Relaxed structures: Sr7Au3

One point defect at a time was put into Sr7Au3: Sr vacancy (site 2 of 3); Sr vacancy (site 3 of 3). The perfect cell has 40 atoms. Its lattice was held, and the atoms relaxed.

Sr7Au3 (P63mc), relaxed in r2SCAN:
{"group": "P6_3mc", "cell": {"a": 11.087, "c": 7.237}, "sites": [["Au", "6c", 0.1884, 0.3767, 0.7891], ["Sr", "2b", "1/3", "2/3", 0.9963], ["Sr", "6c", 0.0842, 0.5421, 0.5254], ["Sr", "6c", 0.1248, 0.2496, 0.1987]]}

Sr7Au3 (P63mc), relaxed in PBEsol:
{"group": "P6_3mc", "cell": {"a": 10.937, "c": 7.056}, "sites": [["Au", "6c", 0.1885, 0.377, 0.2873], ["Sr", "2b", "1/3", "2/3", 0.4974], ["Sr", "6c", 0.0835, 0.5417, 0.0217], ["Sr", "6c", 0.1249, 0.2497, 0.7038]]}

A neutral Sr vacancy (site 2 of 3) in Sr7Au3 (P63mc), 40-atom cell, relaxed in r2SCAN:
39
Lattice="11.0872 0 0 -5.5436 9.6018 0 0 0 14.4732" pbc="T T T"
Sr 0.074 6.358 0.034
Au -2.359 7.763 1.39
Au 0.041 3.582 1.573
Au 2.462 7.775 1.573
Sr 2.098 1.142 2.188
Sr 8.991 1.21 2.227
Sr 5.603 7.213 2.188
Sr -2.003 5.236 3.402
Sr 0.007 8.718 3.402
Sr 2.19 5.137 3.516
Sr 5.607 3.164 3.576
Au 3.078 2.168 5.035
Au 5.205 5.853 5.035
Au 7.947 1.813 5.255
Sr 0.001 2.381 5.799
Sr 3.482 8.41 5.799
Sr 5.35 0.879 6.962
Sr 7.457 4.529 6.962
Sr 3.309 4.491 7.176
Sr -0.102 6.46 7.307
Au 0.12 3.635 8.739
Au 2.456 7.68 8.739
Au -2.41 7.792 9.092
Sr 8.961 1.228 9.294
Sr 2.065 1.195 9.451
Sr 5.541 7.216 9.451
Sr -2.014 5.104 10.668
Sr 0.116 8.794 10.668
Sr 5.547 3.199 10.85
Sr 2.104 5.186 10.767
Au 7.968 1.801 12.314
Au 3.13 1.848 12.387
Au 5.508 5.967 12.387
Sr -3.398 8.363 12.891
Sr 0.008 2.357 13.079
Sr 3.506 8.416 13.079
Sr 5.555 0.798 14.269
Sr 3.504 4.378 14.341
Sr 7.631 4.392 14.269

A neutral Sr vacancy (site 2 of 3) in Sr7Au3 (P63mc), 40-atom cell, relaxed in PBEsol:
39
Lattice="10.9372 0 0 -5.4686 9.4719 0 0 0 14.112" pbc="T T T"
Sr 0.054 6.283 0.05
Au -2.374 7.685 1.315
Au -0.037 3.562 1.597
Au 2.365 7.723 1.597
Sr 2.024 1.15 2.106
Sr 8.808 1.23 2.105
Sr 5.485 7.144 2.106
Sr 2.088 5.109 3.41
Sr -2.096 5.237 3.383
Sr -0.115 8.669 3.383
Sr 5.483 3.149 3.531
Au 3.095 1.941 4.983
Au 5.335 5.821 4.983
Au 7.845 1.785 5.093
Sr 0.007 2.352 5.563
Sr 3.435 8.29 5.563
Sr 5.427 0.821 6.879
Sr 3.343 4.384 6.925
Sr 7.472 4.361 6.879
Sr -0.085 6.364 7.128
Au 0.067 3.57 8.492
Au 2.411 7.629 8.492
Au -2.357 7.675 8.955
Sr 2.074 1.18 9.087
Sr 8.904 1.174 9.114
Sr 5.484 7.085 9.087
Sr -1.967 5.011 10.454
Sr 2.104 5.1 10.458
Sr 0.146 8.67 10.454
Sr 5.502 3.138 10.576
Au 3.082 1.838 12.034
Au 5.417 5.884 12.034
Au 7.866 1.773 12.091
Sr -3.369 8.259 12.45
Sr 0.02 2.339 12.748
Sr 3.453 8.285 12.748
Sr 5.431 0.78 13.947
Sr 7.508 4.379 13.947
Sr 3.457 4.319 13.972

A neutral Sr vacancy (site 3 of 3) in Sr7Au3 (P63mc), 40-atom cell, relaxed in r2SCAN:
39
Lattice="11.0872 0 0 -5.5436 9.6018 0 0 0 14.4732" pbc="T T T"
Sr 3.312 4.489 0.035
Sr -0.045 6.427 0.055
Au -0.09 3.58 1.455
Au -2.445 7.813 1.525
Au 2.399 7.889 1.455
Sr 8.951 1.233 2.095
Sr 2.046 1.206 2.224
Sr 5.522 7.227 2.224
Sr -2.067 5.214 3.448
Sr -0.005 8.785 3.448
Sr 5.478 3.238 3.655
Au 7.964 1.803 5.075
Au 3.234 1.615 5.206
Au 5.762 5.994 5.206
Sr 0.038 2.394 5.695
Sr 3.489 8.372 5.695
Sr -3.409 8.37 5.891
Sr 3.428 4.422 6.868
Sr 5.645 0.8 7.074
Sr 7.674 4.313 7.074
Sr -0.022 6.414 7.309
Au 0.035 3.598 8.69
Au 2.445 7.772 8.69
Au -2.391 7.782 8.869
Sr 2.131 1.217 9.392
Sr 9.073 1.163 9.423
Sr 5.555 7.147 9.392
Sr -2.01 5.158 10.676
Sr 2.138 5.167 10.685
Sr 0.071 8.764 10.676
Sr 5.541 3.202 10.914
Au 7.937 1.819 12.388
Au 3.067 1.93 12.42
Au 5.406 5.981 12.42
Sr -0.032 2.407 13.029
Sr -3.49 8.416 12.984
Sr 3.443 8.426 13.029
Sr 5.471 0.846 14.287
Sr 7.546 4.441 14.287

A neutral Sr vacancy (site 3 of 3) in Sr7Au3 (P63mc), 40-atom cell, relaxed in PBEsol:
39
Lattice="10.9372 0 0 -5.4686 9.4719 0 0 0 14.112" pbc="T T T"
Sr 3.241 4.444 0.106
Sr -0.041 6.338 0.055
Au -0.046 3.538 1.491
Au -2.416 7.709 1.462
Au 2.382 7.742 1.491
Sr 8.818 1.223 2.005
Sr 2.021 1.171 2.13
Sr 5.465 7.136 2.13
Sr -2.07 5.158 3.377
Sr -0.034 8.686 3.377
Sr 5.398 3.198 3.563
Au 7.852 1.781 4.957
Au 3.193 1.59 5.087
Au 5.688 5.912 5.087
Sr 0.042 2.385 5.472
Sr 3.424 8.243 5.472
Sr -3.373 8.262 5.74
Sr 3.356 4.377 6.705
Sr 5.575 0.786 6.922
Sr 7.576 4.251 6.922
Sr -0.035 6.335 7.109
Au 0.053 3.554 8.455
Au 2.418 7.649 8.455
Au -2.359 7.676 8.696
Sr 8.969 1.137 9.149
Sr 2.115 1.211 9.126
Sr 5.478 7.034 9.126
Sr -1.963 5.065 10.428
Sr 0.101 8.64 10.428
Sr 2.128 5.086 10.453
Sr 5.474 3.154 10.629
Au 7.834 1.791 12.095
Au 3.017 1.933 12.127
Au 5.303 5.892 12.127
Sr -3.433 8.297 12.583
Sr -0.032 2.377 12.715
Sr 3.394 8.311 12.715
Sr 5.381 0.841 13.941
Sr 7.43 4.392 13.941
